Crystal record: Sm3NiHg10 (Pmmm)

The starting structure is that of Nd3NiGa10 (Pmmm), with Nd replaced by Sm, and Ga replaced by Hg.

VASP relaxed the atoms and the lattice in PBE, with PBE PAW potentials (Ni_pv, Sm_3, Hg), a 520 eV cutoff, Gaussian smearing of 0.1 eV and 6×7×2 k-points along the computed cell's own vectors. The spins are collinear and spin–orbit coupling is left out, so no moment has an orbital part. An atom's moment is the part within a sphere round it, so the atoms' moments needn't add up to the cell's.

Computing times, on virtual CPUs of a shared server
Method | k-points | Work | Runs | Total CPU time
PBE (VASP) | 6×7×2 | 1 cell of 14 atoms, relaxed | 6 | 17 h
A total includes any relaxation, mostly from another method's geometry, and further runs for band edges, spin states, other properties or references, whose cells and meshes can differ.

A machine-learned potential finds that the relaxed structure, once disturbed, distorts and gains about 17 meV per atom or more. The atoms moved far, or the cell changed much in shape, as it relaxed. So its bonds may not be those of the starting structure. The 4f electrons of Sm are frozen in the core, as in Sm³⁺, so no computed moment includes theirs. By Hund's rules the free ion has 0.71 μB, from spin and orbit together, and a crystal's field can lower that. The PBE formation energy is against the pure elements, each relaxed by the same method, and has no fitted corrections. In a test on known compounds, such values lay typically 0.05 eV per atom from measured enthalpies, and over 0.18 in one case of ten. It doesn't show whether the crystal is stable against other compounds.

Property | Method and value
Net spin moment of the 14-atom cell, without the 4f electrons of Sm | PBE gives 0.00 μB
Formation energy | PBE gives −0.173 eV/atom
Volume | PBE gives 24.23 Å³ per atom

In PBE the state given has no atom with a moment of 0.1 μB or more, and no gap or one of under 0.1 eV. Its spins started with sizes of 1.5 μB on Ni. The crystal was first relaxed from a start with parallel spins, and two other patterns of signs were then tried at that geometry. Both ended with much the same moments as the first. An order that wasn't tried may lie lower. The relaxation kept the symmetry of the atoms and their starting spins. Any distortions of under 0.02 Å were then averaged out.

The crystal is orthorhombic (Pmmm). Its 14-atom cell in extended XYZ format, in Å:
14
Lattice="4.9261 0 0 0 3.6248 0 0 0 19.0012" pbc="T T T"
Ni 0 0 0
Sm 2.463 0 9.501
Sm 0 0 5.142
Sm 0 0 13.859
Hg 2.463 1.812 3.828
Hg 2.463 1.812 15.173
Hg 2.463 1.812 6.675
Hg 2.463 1.812 12.326
Hg 0 1.812 8.068
Hg 0 1.812 10.933
Hg 0 1.812 2.063
Hg 0 1.812 16.938
Hg 2.463 0 1.392
Hg 2.463 0 17.609

Spin moments in μB, without the 4f electrons of Sm, in the same order of atoms:
PBE: 0.00 0.00 0.00 0.00 0.00 0.00 0.00 0.00 0.00 0.00 0.00 0.00 0.00 0.00